Relaxed structures: ScNbPd14

One point defect at a time was put into ScNbPd14: Pd vacancy (site 1 of 5); Pd vacancy (site 4 of 5); Pd vacancy (site 5 of 5). The perfect cell has 32 atoms. Its lattice was held, and the atoms relaxed.

ScNbPd14 (P4/mmm), relaxed in r2SCAN:
{"group": "P4/mmm", "cell": {"a": 5.557, "c": 7.888}, "sites": [["Nb", "1c", 0.5, 0.5, 0], ["Pd", "1b", 0, 0, 0.5], ["Pd", "1d", 0.5, 0.5, 0.5], ["Pd", "2e", 0, 0.5, 0.5], ["Pd", "2f", 0, 0.5, 0], ["Pd", "8r", 0.2523, 0.2523, 0.2457], ["Sc", "1a", 0, 0, 0]]}

ScNbPd14 (P4/mmm), relaxed in PBEsol:
{"group": "P4/mmm", "cell": {"a": 5.515, "c": 7.817}, "sites": [["Nb", "1c", 0.5, 0.5, 0], ["Pd", "1b", 0, 0, 0.5], ["Pd", "1d", 0.5, 0.5, 0.5], ["Pd", "2e", 0, 0.5, 0.5], ["Pd", "2f", 0, 0.5, 0], ["Pd", "8r", 0.252, 0.252, 0.2469], ["Sc", "1a", 0, 0, 0]]}

A neutral Pd vacancy (site 1 of 5) in ScNbPd14 (P4/mmm), 32-atom cell, relaxed in r2SCAN:
{"group": "I4/mmm", "cell": {"a": 7.859, "c": 15.776}, "sites": [["Nb", "4d", 0, 0.5, 0.25], ["Pd", "2b", 0, 0, 0.5], ["Pd", "4c", 0, 0.5, 0], ["Pd", "8f", 0.25, 0.25, 0.25], ["Pd", "8h", 0.2499, 0.2499, 0.5], ["Pd", "16n", 0, 0.2513, 0.1258], ["Pd", "16n", 0, 0.2531, 0.3729], ["Sc", "4e", 0, 0, 0.2497]]}

A neutral Pd vacancy (site 1 of 5) in ScNbPd14 (P4/mmm), 32-atom cell, relaxed in PBEsol:
{"group": "I4/mmm", "cell": {"a": 7.799, "c": 15.633}, "sites": [["Nb", "4d", 0, 0.5, 0.25], ["Pd", "2b", 0, 0, 0.5], ["Pd", "4c", 0, 0.5, 0], ["Pd", "8f", 0.25, 0.25, 0.25], ["Pd", "8h", 0.2498, 0.2498, 0.5], ["Pd", "16n", 0, 0.2508, 0.125], ["Pd", "16n", 0, 0.2529, 0.3736], ["Sc", "4e", 0, 0, 0.2496]]}

A neutral Pd vacancy (site 4 of 5) in ScNbPd14 (P4/mmm), 32-atom cell, relaxed in r2SCAN:
{"group": "Fmmm", "cell": {"a": 11.114, "b": 11.114, "c": 15.776}, "sites": [["Nb", "8h", 0, 0.2485, 0], ["Pd", "4b", 0, 0, 0.5], ["Pd", "8c", 0, 0.25, 0.25], ["Pd", "8d", 0.25, 0, 0.25], ["Pd", "8e", 0.25, 0.25, 0], ["Pd", "8f", 0.25, 0.25, 0.25], ["Pd", "8i", 0, 0, 0.2495], ["Pd", "32p", 0.1214, 0.1242, 0.1205], ["Pd", "32p", 0.1246, 0.1266, 0.3774], ["Sc", "8g", 0.2433, 0, 0]]}

A neutral Pd vacancy (site 4 of 5) in ScNbPd14 (P4/mmm), 32-atom cell, relaxed in PBEsol:
{"group": "Fmmm", "cell": {"a": 11.03, "b": 11.03, "c": 15.633}, "sites": [["Nb", "8h", 0, 0.2479, 0], ["Pd", "4b", 0, 0, 0.5], ["Pd", "8c", 0, 0.25, 0.25], ["Pd", "8d", 0.25, 0, 0.25], ["Pd", "8e", 0.25, 0.25, 0], ["Pd", "8f", 0.25, 0.25, 0.25], ["Pd", "8i", 0, 0, 0.25], ["Pd", "32p", 0.1216, 0.1243, 0.1217], ["Pd", "32p", 0.1247, 0.1265, 0.377], ["Sc", "8g", 0.2424, 0, 0]]}

A neutral Pd vacancy (site 5 of 5) in ScNbPd14 (P4/mmm), 32-atom cell, relaxed in r2SCAN:
31
Lattice="-5.5572 5.5572 0 -5.5572 -5.5572 0 5.5572 0 7.8879" pbc="T T T"
Pd -5.517 -2.803 0.016
Pd -8.36 0.04 0.016
Sc -5.555 0.002 0.006
Pd -2.773 0.002 0.015
Pd -5.555 2.785 0.015
Sc -5.526 -5.526 0.078
Pd -4.131 -1.499 1.926
Pd -6.95 -1.392 1.913
Pd -7.056 1.426 1.926
Pd -4.17 1.388 1.934
Pd -1.386 1.413 1.948
Pd -4.144 4.171 1.948
Pd -1.392 -1.392 1.956
Pd -2.794 -5.537 3.916
Pd -5.537 -2.794 3.916
Pd -2.804 -2.804 3.929
Pd -5.571 -0.013 3.926
Pd -2.788 -0.009 3.936
Pd 0.018 0.018 3.915
Pd -5.566 2.77 3.936
Pd -2.77 2.787 3.944
Pd -1.404 -1.404 5.948
Pd 1.394 -1.394 5.944
Pd -4.156 1.401 5.949
Pd -1.394 1.394 5.944
Pd 1.401 1.401 5.944
Pd -1.396 -4.156 5.963
Pd -4.156 -1.396 5.963
Pd -1.402 4.156 5.967
Nb -2.764 2.793 7.864
Nb 2.774 2.774 7.881

A neutral Pd vacancy (site 5 of 5) in ScNbPd14 (P4/mmm), 32-atom cell, relaxed in PBEsol:
31
Lattice="-5.5149 5.5149 0 -5.5149 -5.5149 0 5.5149 0 7.8166" pbc="T T T"
Pd -5.486 -2.773 0.012
Pd -8.288 0.029 0.012
Sc -5.513 0.002 0.003
Pd -2.749 0 0.014
Pd -5.515 2.766 0.014
Sc -5.478 -5.478 0.082
Pd -4.107 -1.477 1.92
Pd -6.896 -1.382 1.911
Pd -1.383 -1.383 1.947
Pd -6.992 1.408 1.92
Pd -4.138 1.377 1.925
Pd -1.376 1.401 1.942
Pd -4.114 4.139 1.942
Pd -2.773 -5.496 3.883
Pd -5.496 -2.773 3.883
Pd -2.785 -2.785 3.89
Pd -5.527 -0.013 3.893
Pd -2.766 -0.008 3.899
Pd 0.02 0.02 3.877
Pd -5.523 2.749 3.899
Pd -2.749 2.765 3.909
Pd -1.385 -4.126 5.897
Pd -4.126 -1.385 5.897
Pd -1.391 -1.391 5.874
Pd 1.384 -1.384 5.881
Pd -4.127 1.388 5.889
Pd -1.384 1.384 5.881
Pd 1.389 1.389 5.882
Pd -1.388 4.127 5.906
Nb -2.75 2.765 7.804
Nb 2.755 2.755 7.811
